Relaxed structures: PtNiGe2

Films of PtNiGe2 with (100) faces were cut to different thicknesses. Each has the bulk's composition, and bare surfaces. Indices refer to the conventional cell of the ordered crystal (Pmn21). The in-plane lattice was held at the bulk's, and all atoms relaxed.

The (100) surface of PtNiGe2 (Pmn21), 3.6 Å film, relaxed in LDA (GPAW):
8
Lattice="5.4613 0 0 0 5.912 0 0 0 14.7826" pbc="T T F"
Ge 0 0 6.023
Ge 2.731 2.956 6.023
Pt 1.365 1.478 7.392
Ni 4.096 1.478 7.391
Ni 1.365 4.434 7.391
Pt 4.096 4.434 7.391
Ge 2.731 0 8.76
Ge 0 2.956 8.76

The (100) surface of PtNiGe2 (Pmn21), 5.3 Å film, relaxed in LDA (GPAW):
12
Lattice="5.4613 0 0 0 5.912 0 0 0 16.5652" pbc="T T F"
Ge 2.307 2.622 6.515
Ge 5.114 0.452 6.55
Pt 4.195 4.085 6.568
Ni 1.393 4.749 6.879
Pt 1.361 1.128 8.283
Ni 4.047 1.749 8.283
Ge 0.271 3.353 8.283
Ge 3.139 5.426 8.283
Ni 1.393 4.749 9.686
Ge 5.114 0.452 10.015
Ge 2.307 2.622 10.05
Pt 4.195 4.085 9.997

The (100) surface of PtNiGe2 (Pmn21), 7.1 Å film, relaxed in LDA (GPAW):
16
Lattice="5.4613 0 0 0 5.912 0 0 0 18.3478" pbc="T T F"
Ge 2.237 2.635 6.387
Ge 4.995 0.454 6.485
Pt 4.16 4.064 6.645
Ni 1.346 4.744 6.827
Pt 1.323 1.144 8.132
Ni 4.05 1.778 8.246
Ge 3.047 5.383 8.339
Ge 0.303 3.447 8.387
Ge 5.158 0.491 9.96
Ge 2.414 2.427 10.009
Ni 1.412 4.734 10.102
Pt 4.139 4.1 10.216
Ni 4.115 1.788 11.52
Pt 1.302 1.108 11.703
Ge 0.467 3.41 11.863
Ge 3.224 5.591 11.96
